Relaxed structures: Ga6AlSb7

A uniaxial stress strained Ga6AlSb7 along [0001]. Positive strain is tensile. Indices refer to the conventional cell of the ordered crystal (R3m). On the cubic axes of the simpler crystal in which Al and Ga aren't told apart, [0001] is of the type <111>. The atoms and the rest of the lattice relaxed, so that the only stress is the imposed one.

Ga6AlSb7 (R3m), +0.8% uniaxial strain along [0001], relaxed in PBE (VASP):
{"group": "R3m", "cell": {"a": 4.392, "c": 75.909}, "sites": [["Al", "3a", 0, 0, 0.4286], ["Ga", "3a", 0, 0, 0.1429], ["Ga", "3a", 0, 0, 0.2857], ["Ga", "3a", 0, 0, 0.5714], ["Ga", "3a", 0, 0, 0.7141], ["Ga", "3a", 0, 0, 0.8571], ["Ga", "3a", 0, 0, 0.9999], ["Sb", "3a", 0, 0, 0.1072], ["Sb", "3a", 0, 0, 0.25], ["Sb", "3a", 0, 0, 0.3928], ["Sb", "3a", 0, 0, 0.5358], ["Sb", "3a", 0, 0, 0.6786], ["Sb", "3a", 0, 0, 0.8215], ["Sb", "3a", 0, 0, 0.9643]]}

Ga6AlSb7 (R3m), +1.6% uniaxial strain along [0001], relaxed in PBE (VASP):
{"group": "R3m", "cell": {"a": 4.386, "c": 76.512}, "sites": [["Al", "3a", 0, 0, 0.5715], ["Ga", "3a", 0, 0, 0.0001], ["Ga", "3a", 0, 0, 0.1429], ["Ga", "3a", 0, 0, 0.2859], ["Ga", "3a", 0, 0, 0.4286], ["Ga", "3a", 0, 0, 0.7144], ["Ga", "3a", 0, 0, 0.8572], ["Sb", "3a", 0, 0, 0.0356], ["Sb", "3a", 0, 0, 0.1784], ["Sb", "3a", 0, 0, 0.3214], ["Sb", "3a", 0, 0, 0.4642], ["Sb", "3a", 0, 0, 0.6071], ["Sb", "3a", 0, 0, 0.7499], ["Sb", "3a", 0, 0, 0.8927]]}

Ga6AlSb7 (R3m), +2.4% uniaxial strain along [0001], relaxed in PBE (VASP):
{"group": "R3m", "cell": {"a": 4.381, "c": 77.114}, "sites": [["Al", "3a", 0, 0, 0.4284], ["Ga", "3a", 0, 0, 0.1428], ["Ga", "3a", 0, 0, 0.2856], ["Ga", "3a", 0, 0, 0.5713], ["Ga", "3a", 0, 0, 0.714], ["Ga", "3a", 0, 0, 0.857], ["Ga", "3a", 0, 0, 0.9998], ["Sb", "3a", 0, 0, 0.1073], ["Sb", "3a", 0, 0, 0.2502], ["Sb", "3a", 0, 0, 0.3929], ["Sb", "3a", 0, 0, 0.5359], ["Sb", "3a", 0, 0, 0.6787], ["Sb", "3a", 0, 0, 0.8216], ["Sb", "3a", 0, 0, 0.9644]]}

Ga6AlSb7 (R3m), +2.4% uniaxial strain along [0001], other dimensions held, relaxed in PBE (VASP):
{"group": "R3m", "cell": {"a": 4.398, "c": 77.114}, "sites": [["Al", "3a", 0, 0, 0.5715], ["Ga", "3a", 0, 0, 0.0001], ["Ga", "3a", 0, 0, 0.1429], ["Ga", "3a", 0, 0, 0.2859], ["Ga", "3a", 0, 0, 0.4287], ["Ga", "3a", 0, 0, 0.7144], ["Ga", "3a", 0, 0, 0.8572], ["Sb", "3a", 0, 0, 0.0356], ["Sb", "3a", 0, 0, 0.1784], ["Sb", "3a", 0, 0, 0.3214], ["Sb", "3a", 0, 0, 0.4641], ["Sb", "3a", 0, 0, 0.6071], ["Sb", "3a", 0, 0, 0.7499], ["Sb", "3a", 0, 0, 0.8927]]}
